Relaxed structures: Zr6FeZn5

In Zr6FeZn5, every Zn atom was replaced by Ga or Cd. Each began in the structure of Zr6FeZn5, and the atoms and the lattice relaxed within its symmetry.

Zr6FeCd5 (Immm), held on the lattice of Zr6FeZn5, relaxed in PBEsol:
{"group": "Immm", "cell": {"a": 4.626, "b": 6.549, "c": 13.81}, "sites": [["Cd", "2c", 0, 0, 0.5], ["Cd", "4i", 0, 0, 0.1881], ["Cd", "4j", 0, 0.5, 0.1678], ["Fe", "2b", 0, 0.5, 0.5], ["Zr", "4g", 0, 0.2272, 0], ["Zr", "8l", 0, 0.2707, 0.3494]]}
